Relaxed structures: Pt2PdAu9

One point defect at a time was put into Pt2PdAu9: Pt vacancy; Au-on-Pt antisite; Au vacancy (site 1 of 4). The perfect cell has 24 atoms. Its lattice was held, and the atoms relaxed.

Pt2PdAu9 (P4/mmm), relaxed in r2SCAN:
{"group": "P4/mmm", "cell": {"a": 4.097, "c": 12.051}, "sites": [["Au", "1c", 0.5, 0.5, 0], ["Au", "2e", 0, 0.5, 0.5], ["Au", "2h", 0.5, 0.5, 0.3328], ["Au", "4i", 0, 0.5, 0.1661], ["Pd", "1a", 0, 0, 0], ["Pt", "2g", 0, 0, 0.3336]]}

Pt2PdAu9 (P4/mmm), relaxed in PBEsol:
{"group": "P4/mmm", "cell": {"a": 4.062, "c": 11.943}, "sites": [["Au", "1c", 0.5, 0.5, 0], ["Au", "2e", 0, 0.5, 0.5], ["Au", "2h", 0.5, 0.5, 0.3327], ["Au", "4i", 0, 0.5, 0.1659], ["Pd", "1a", 0, 0, 0], ["Pt", "2g", 0, 0, 0.3334]]}

A neutral Pt vacancy in Pt2PdAu9 (P4/mmm), 24-atom cell, relaxed in r2SCAN:
{"group": "I4mm", "cell": {"a": 5.795, "c": 24.103}, "sites": [["Au", "4b", 0, 0.5, 0.1675], ["Au", "4b", 0, 0.5, 0.3335], ["Au", "4b", 0, 0.5, 0.4989], ["Au", "8c", 0.2475, 0.2475, 0.9153], ["Au", "8c", 0.248, 0.248, 0.7516], ["Au", "8c", 0.2494, 0.2494, 0.5831], ["Pd", "2a", 0, 0, 0.5004], ["Pd", "2a", 0, 0, 0.9987], ["Pt", "2a", 0, 0, 0.1654], ["Pt", "2a", 0, 0, 0.3334], ["Pt", "2a", 0, 0, 0.6688]]}

A neutral Pt vacancy in Pt2PdAu9 (P4/mmm), 24-atom cell, relaxed in PBEsol:
{"group": "I4mm", "cell": {"a": 5.745, "c": 23.886}, "sites": [["Au", "4b", 0, 0.5, 0.1675], ["Au", "4b", 0, 0.5, 0.3336], ["Au", "4b", 0, 0.5, 0.4989], ["Au", "8c", 0.2475, 0.2475, 0.9154], ["Au", "8c", 0.2479, 0.2479, 0.7516], ["Au", "8c", 0.2496, 0.2496, 0.583], ["Pd", "2a", 0, 0, 0.5002], ["Pd", "2a", 0, 0, 0.9988], ["Pt", "2a", 0, 0, 0.1658], ["Pt", "2a", 0, 0, 0.3335], ["Pt", "2a", 0, 0, 0.6684]]}

A neutral Au-on-Pt antisite in Pt2PdAu9 (P4/mmm), 24-atom cell, relaxed in r2SCAN:
{"group": "I4mm", "cell": {"a": 5.795, "c": 24.103}, "sites": [["Au", "2a", 0, 0, 0.8332], ["Au", "4b", 0, 0.5, 0.0004], ["Au", "4b", 0, 0.5, 0.166], ["Au", "4b", 0, 0.5, 0.3336], ["Au", "8c", 0.2484, 0.2484, 0.2492], ["Au", "8c", 0.2485, 0.2485, 0.4177], ["Au", "8c", 0.2498, 0.2498, 0.5831], ["Pd", "2a", 0, 0, 0.5009], ["Pd", "2a", 0, 0, 0.9998], ["Pt", "2a", 0, 0, 0.1656], ["Pt", "2a", 0, 0, 0.3332], ["Pt", "2a", 0, 0, 0.6672]]}

A neutral Au-on-Pt antisite in Pt2PdAu9 (P4/mmm), 24-atom cell, relaxed in PBEsol:
{"group": "I4mm", "cell": {"a": 5.745, "c": 23.886}, "sites": [["Au", "2a", 0, 0, 0.8333], ["Au", "4b", 0, 0.5, 0.0004], ["Au", "4b", 0, 0.5, 0.166], ["Au", "4b", 0, 0.5, 0.3337], ["Au", "8c", 0.2487, 0.2487, 0.2493], ["Au", "8c", 0.2487, 0.2487, 0.4178], ["Au", "8c", 0.2499, 0.2499, 0.583], ["Pd", "2a", 0, 0, 0.5007], ["Pd", "2a", 0, 0, 0.9998], ["Pt", "2a", 0, 0, 0.1657], ["Pt", "2a", 0, 0, 0.3334], ["Pt", "2a", 0, 0, 0.6669]]}

A neutral Au vacancy (site 1 of 4) in Pt2PdAu9 (P4/mmm), 24-atom cell, relaxed in r2SCAN:
{"group": "I4/mmm", "cell": {"a": 5.795, "c": 24.103}, "sites": [["Au", "2a", 0, 0, 0], ["Au", "4e", 0, 0, 0.1654], ["Au", "4e", 0, 0, 0.335], ["Au", "8f", 0.25, 0.25, 0.25], ["Au", "16m", 0.2463, 0.2463, 0.4194], ["Pd", "4c", 0, 0.5, 0], ["Pt", "8g", 0, 0.5, 0.1654]]}

A neutral Au vacancy (site 1 of 4) in Pt2PdAu9 (P4/mmm), 24-atom cell, relaxed in PBEsol:
{"group": "I4/mmm", "cell": {"a": 5.745, "c": 23.886}, "sites": [["Au", "2a", 0, 0, 0], ["Au", "4e", 0, 0, 0.1654], ["Au", "4e", 0, 0, 0.335], ["Au", "8f", 0.25, 0.25, 0.25], ["Au", "16m", 0.2464, 0.2464, 0.4194], ["Pd", "4c", 0, 0.5, 0], ["Pt", "8g", 0, 0.5, 0.1653]]}
